Relaxed structures: CaLa2ZrO6

In CaLa2ZrO6, one O atom in 24 (site 3 of 3) was replaced by F or S. All runs used one cell of 40 atoms, in which the atoms and the lattice relaxed.

CaLa2ZrO6 (P21/c), relaxed in HSE06:
{"group": "P2_1/c", "cell": {"a": 5.779, "b": 6.002, "c": 10.162, "beta": 124.46}, "sites": [["Ca", "2b", 0.5, 0, 0], ["La", "4e", 0.2704, 0.0513, 0.2537], ["O", "4e", 0.1097, 0.0573, 0.7339], ["O", "4e", 0.2549, 0.7125, 0.5734], ["O", "4e", 0.3512, 0.1839, 0.5593], ["Zr", "2c", 0, 0, 0.5]]}

CaLa2ZrO6 (P21/c), relaxed in r2SCAN:
{"group": "P2_1/c", "cell": {"a": 5.797, "b": 6.017, "c": 10.162, "beta": 124.57}, "sites": [["Ca", "2b", 0.5, 0, 0], ["La", "4e", 0.2688, 0.0515, 0.2532], ["O", "4e", 0.1129, 0.0551, 0.7354], ["O", "4e", 0.252, 0.7108, 0.5711], ["O", "4e", 0.3519, 0.1834, 0.5586], ["Zr", "2c", 0, 0, 0.5]]}

CaLa2ZrO6 (P21/c), relaxed in r2SCAN+D3(BJ):
{"group": "P2_1/c", "cell": {"a": 5.781, "b": 6.001, "c": 10.12, "beta": 124.6}, "sites": [["Ca", "2b", 0.5, 0, 0], ["La", "4e", 0.2682, 0.052, 0.253], ["O", "4e", 0.114, 0.0543, 0.736], ["O", "4e", 0.2509, 0.7101, 0.5703], ["O", "4e", 0.3523, 0.1834, 0.5585], ["Zr", "2c", 0, 0, 0.5]]}

F substituting for O (site 3 of 3) in CaLa2ZrO6 (P21/c), 1 in 24, spin-polarized, relaxed in HSE06:
40
Lattice="-5.8254 6.003 -0.0464 -5.7955 -5.9742 0.0469 -0.0006 -0.0654 8.42" pbc="T T T"
Ca -8.712 -0.014 0.013
Zr -5.747 3.029 0.03
Zr -5.879 -2.993 0.115
O -4.1 -4.024 0.348
O -4.768 -1.267 0.548
O -4.146 1.881 0.628
O -4.707 4.714 0.695
O -6.565 -3.34 1.95
La -2.965 -2.729 1.995
O -6.529 2.673 1.987
La -5.675 0.324 2.115
O -7.913 -0.273 2.174
La -5.768 -5.759 2.26
La -8.863 -2.564 2.34
O -2.251 -0.388 2.269
O -9.866 1.687 3.387
O -4.63 -1.122 3.728
O -3.942 1.729 3.737
O -10.53 -1.095 3.792
Ca -5.8 -3.017 4.126
Zr -8.74 0.037 4.176
Ca -5.852 2.963 4.223
Zr -2.929 -0.079 4.251
O -1.2 1.048 4.65
O -7.64 -1.793 4.751
O -7.004 1.124 4.822
O -1.868 -1.768 4.903
O -9.459 0.298 6.212
O -3.637 0.279 6.205
La -2.805 2.654 6.223
La -5.904 5.642 6.194
F -5.055 -2.756 6.344
La -5.942 -0.311 6.279
La -8.472 2.525 6.377
O -5.084 3.299 6.485
O -6.882 -4.695 7.729
O -7.365 -1.866 7.735
O -6.862 1.25 7.804
O -7.474 4.053 7.977
Ca -2.902 -0.021 8.413

F substituting for O (site 3 of 3) in CaLa2ZrO6 (P21/c), 1 in 24, spin-polarized, relaxed in PBEsol:
40
Lattice="-5.7942 5.9886 -0.0351 -5.764 -5.9593 0.0382 -0.0024 -0.0519 8.3383" pbc="T T T"
Ca -8.674 -0.004 0.015
Zr -5.732 3.022 0.026
Zr -5.849 -2.985 0.117
O -4.099 -4.049 0.411
O -4.737 -1.253 0.521
O -4.111 1.874 0.599
O -4.69 4.708 0.676
O -6.527 -3.321 1.958
La -2.957 -2.702 2.01
O -6.497 2.665 1.978
La -5.653 0.331 2.084
La -5.698 -5.709 2.225
O -2.204 -0.369 2.218
O -7.904 -0.264 2.179
La -8.822 -2.576 2.275
O -9.778 1.718 3.452
O -4.585 -1.141 3.646
O -10.423 -1.105 3.734
O -3.949 1.711 3.664
Ca -5.777 -2.995 4.102
Zr -2.907 -0.061 4.188
Zr -8.677 0.03 4.163
Ca -5.811 2.964 4.176
O -1.187 1.065 4.608
O -7.601 -1.771 4.712
O -1.835 -1.751 4.831
O -6.979 1.144 4.781
O -3.62 0.279 6.143
La -5.913 -0.305 6.243
O -9.41 0.303 6.157
La -2.797 2.643 6.185
La -5.886 5.625 6.151
F -5.037 -2.737 6.298
La -8.439 2.548 6.287
O -5.066 3.288 6.399
O -6.858 -4.671 7.646
O -7.356 -1.847 7.682
O -6.838 1.247 7.746
O -7.446 4.064 7.871
Ca -2.88 -0.015 8.331

F substituting for O (site 3 of 3) in CaLa2ZrO6 (P21/c), 1 in 24, spin-polarized, relaxed in r2SCAN:
40
Lattice="-5.8443 6.0229 -0.0411 -5.8101 -5.9898 0.0418 -0.0006 -0.0585 8.3951" pbc="T T T"
Ca -8.744 0.003 0.01
Zr -5.78 3.04 0.018
Zr -5.891 -2.998 0.124
O -4.126 -4.057 0.401
O -4.783 -1.256 0.519
O -4.144 1.898 0.581
O -4.739 4.743 0.656
O -6.568 -3.327 1.972
La -2.969 -2.735 2.029
O -6.536 2.694 1.983
La -5.704 0.329 2.106
La -5.764 -5.753 2.237
O -2.245 -0.369 2.237
O -7.963 -0.247 2.179
La -8.887 -2.578 2.293
O -9.868 1.725 3.466
O -4.635 -1.132 3.703
O -3.965 1.729 3.701
O -10.538 -1.093 3.767
Ca -5.824 -3.016 4.134
Zr -2.933 -0.063 4.222
Zr -8.753 0.026 4.182
Ca -5.855 2.978 4.203
O -1.201 1.06 4.641
O -7.656 -1.786 4.758
O -1.868 -1.779 4.835
O -7.013 1.125 4.785
O -9.481 0.288 6.204
O -3.636 0.27 6.186
La -2.824 2.663 6.237
La -5.927 5.659 6.192
F -5.091 -2.769 6.341
La -5.95 -0.304 6.28
La -8.513 2.554 6.317
O -5.116 3.295 6.437
O -6.899 -4.708 7.727
O -7.412 -1.868 7.755
O -6.891 1.255 7.793
O -7.503 4.079 7.919
Ca -2.905 -0.024 8.39

F substituting for O (site 3 of 3) in CaLa2ZrO6 (P21/c), 1 in 24, spin-polarized, relaxed in r2SCAN+D3(BJ):
40
Lattice="-5.8287 6.0064 -0.0419 -5.7944 -5.9733 0.0397 0.0014 -0.0577 8.355" pbc="T T T"
Ca -8.719 0.006 0.006
Zr -5.766 3.03 0.013
Zr -5.874 -2.988 0.123
O -4.115 -4.05 0.405
O -4.768 -1.251 0.512
O -4.125 1.896 0.567
O -4.729 4.736 0.639
O -6.55 -3.314 1.969
La -2.958 -2.726 2.026
O -6.514 2.69 1.974
La -5.687 0.33 2.096
La -5.748 -5.732 2.217
O -2.242 -0.362 2.22
O -7.943 -0.241 2.164
La -8.861 -2.569 2.272
O -9.838 1.726 3.461
O -10.511 -1.087 3.746
O -4.628 -1.128 3.693
O -3.953 1.726 3.68
Ca -5.81 -3.009 4.117
Zr -2.923 -0.06 4.201
Zr -8.727 0.023 4.159
Ca -5.835 2.971 4.18
O -1.196 1.059 4.623
O -7.634 -1.781 4.735
O -1.864 -1.78 4.799
O -6.99 1.121 4.752
La -5.931 -0.307 6.246
O -9.452 0.284 6.176
O -3.624 0.265 6.161
La -2.818 2.653 6.213
La -5.908 5.641 6.166
F -5.079 -2.767 6.312
La -8.493 2.548 6.278
O -5.103 3.28 6.396
O -6.876 -4.699 7.698
O -7.395 -1.863 7.723
O -6.872 1.25 7.756
O -7.482 4.07 7.873
Ca -2.895 -0.026 8.349

S substituting for O (site 3 of 3) in CaLa2ZrO6 (P21/c), 1 in 24, relaxed in HSE06:
40
Lattice="-5.8478 5.9917 -0.0052 -5.7875 -5.9335 0.0545 -0.0363 -0.0417 8.6816" pbc="T T T"
Zr -5.913 -2.973 0.346
O -4.256 1.778 0.574
O -4.747 4.687 0.558
O -4.26 -4.21 0.793
O -4.752 -1.387 0.941
O -6.517 2.719 1.961
La -5.719 -5.746 2.143
La -8.923 -2.613 2.103
O -6.705 -3.435 2.151
La -2.944 -2.775 2.18
La -5.663 0.396 2.285
O -2.25 -0.4 2.381
O -7.959 -0.253 2.351
O -10.344 -1.098 3.665
O -3.99 1.737 3.672
O -9.829 1.751 3.721
O -4.695 -0.96 4.01
Ca -5.908 -2.937 4.168
Zr -8.757 0.034 4.303
Zr -2.884 0.03 4.339
Ca -5.749 3.101 4.335
O -7.06 1.244 4.77
O -7.678 -1.621 5.002
O -1.757 -1.635 4.976
O -1.3 1.181 4.968
La -5.851 -0.104 6.256
O -9.402 0.322 6.328
O -3.611 0.417 6.363
La -8.363 2.66 6.413
La -2.736 2.721 6.538
O -5.139 3.299 6.643
La -5.936 5.863 6.553
S -5.19 -2.827 6.664
O -6.933 1.274 7.9
O -7.561 4.041 8.166
O -6.905 -4.827 8.284
O -7.697 -2.039 8.489
Zr -5.848 2.961 8.619
Ca -3.012 -0.112 8.688
Ca -8.724 0.024 8.699

S substituting for O (site 3 of 3) in CaLa2ZrO6 (P21/c), 1 in 24, relaxed in PBEsol:
40
Lattice="-5.8238 5.9598 -0.0021 -5.7682 -5.9062 0.0416 -0.0292 -0.0303 8.6011" pbc="T T T"
Zr -5.888 -2.951 0.333
O -4.723 4.682 0.528
O -4.227 1.769 0.572
O -4.237 -4.192 0.776
O -4.73 -1.372 0.932
O -6.46 2.73 1.967
La -5.722 -5.723 2.088
O -6.702 -3.436 2.125
La -2.912 -2.756 2.135
La -8.894 -2.593 2.073
O -2.262 -0.394 2.342
O -7.922 -0.236 2.298
La -5.637 0.412 2.271
O -10.306 -1.087 3.606
O -3.969 1.746 3.65
O -9.787 1.764 3.689
O -4.698 -0.945 3.994
Ca -5.882 -2.92 4.103
Zr -8.721 0.046 4.244
Zr -2.873 0.031 4.307
Ca -5.72 3.094 4.3
O -7.014 1.238 4.711
O -7.639 -1.62 4.939
O -1.738 -1.622 4.931
O -1.294 1.193 4.934
La -5.838 -0.136 6.195
O -9.34 0.323 6.277
O -3.6 0.407 6.324
La -8.33 2.645 6.352
La -2.722 2.708 6.47
La -5.888 5.848 6.502
S -5.178 -2.858 6.581
O -5.116 3.309 6.566
O -6.893 1.266 7.824
O -7.56 4.005 8.128
O -6.871 -4.821 8.22
O -7.664 -2.013 8.386
Zr -5.814 2.956 8.53
Ca -3.004 -0.102 8.601
Ca -8.677 0.037 8.611

S substituting for O (site 3 of 3) in CaLa2ZrO6 (P21/c), 1 in 24, relaxed in r2SCAN:
40
Lattice="-5.8658 6.0045 -0.0048 -5.8106 -5.9514 0.044 -0.0291 -0.034 8.6504" pbc="T T T"
Zr -5.931 -2.976 0.328
O -4.763 4.716 0.537
O -4.25 1.797 0.562
O -4.27 -4.215 0.783
O -4.777 -1.375 0.909
O -6.509 2.755 1.983
La -5.762 -5.763 2.124
O -6.736 -3.442 2.135
La -8.952 -2.621 2.101
La -2.942 -2.771 2.165
O -2.282 -0.38 2.347
O -7.995 -0.239 2.317
La -5.689 0.4 2.271
O -10.39 -1.091 3.661
O -9.849 1.767 3.722
O -3.996 1.755 3.684
O -4.718 -0.966 3.984
Ca -5.922 -2.946 4.135
Zr -8.783 0.038 4.279
Zr -2.898 0.028 4.323
Ca -5.773 3.106 4.313
O -7.062 1.229 4.746
O -1.778 -1.659 4.924
O -7.708 -1.65 4.945
O -1.289 1.171 4.929
La -5.874 -0.125 6.256
O -9.4 0.305 6.321
O -3.618 0.403 6.352
La -8.381 2.664 6.392
La -2.76 2.734 6.502
La -5.929 5.885 6.53
S -5.197 -2.863 6.618
O -5.173 3.312 6.605
O -6.939 1.273 7.905
O -7.598 4.045 8.165
O -6.919 -4.847 8.255
O -7.708 -2.025 8.423
Zr -5.857 2.982 8.593
Ca -3.015 -0.1 8.654
Ca -8.747 0.031 8.668

S substituting for O (site 3 of 3) in CaLa2ZrO6 (P21/c), 1 in 24, relaxed in r2SCAN+D3(BJ):
40
Lattice="-5.8478 5.9847 -0.003 -5.7962 -5.9351 0.0378 -0.0258 -0.0283 8.6036" pbc="T T T"
Zr -5.911 -2.967 0.32
O -4.225 1.803 0.544
O -4.751 4.713 0.529
O -4.257 -4.197 0.786
O -4.765 -1.36 0.887
O -6.481 2.76 1.979
La -5.759 -5.747 2.114
O -6.725 -3.433 2.12
La -8.928 -2.61 2.085
La -2.932 -2.752 2.166
O -2.286 -0.368 2.319
O -7.973 -0.236 2.299
La -5.675 0.401 2.252
O -10.364 -1.086 3.648
O -9.813 1.767 3.72
O -3.983 1.752 3.664
O -4.706 -0.972 3.95
Ca -5.907 -2.938 4.106
Zr -8.754 0.036 4.257
Zr -2.896 0.029 4.301
Ca -5.752 3.091 4.291
O -7.029 1.215 4.719
O -7.683 -1.654 4.916
O -1.783 -1.67 4.865
O -1.276 1.158 4.893
La -5.869 -0.143 6.242
O -9.358 0.298 6.297
O -3.612 0.391 6.319
La -8.354 2.656 6.35
La -2.753 2.724 6.477
La -5.9 5.866 6.498
S -5.177 -2.873 6.572
O -5.156 3.311 6.563
O -6.912 1.272 7.877
O -7.571 4.047 8.108
O -6.904 -4.822 8.202
O -7.674 -1.996 8.362
Zr -5.837 2.983 8.545
Ca -3.005 -0.094 8.604
Ca -8.722 0.045 8.625
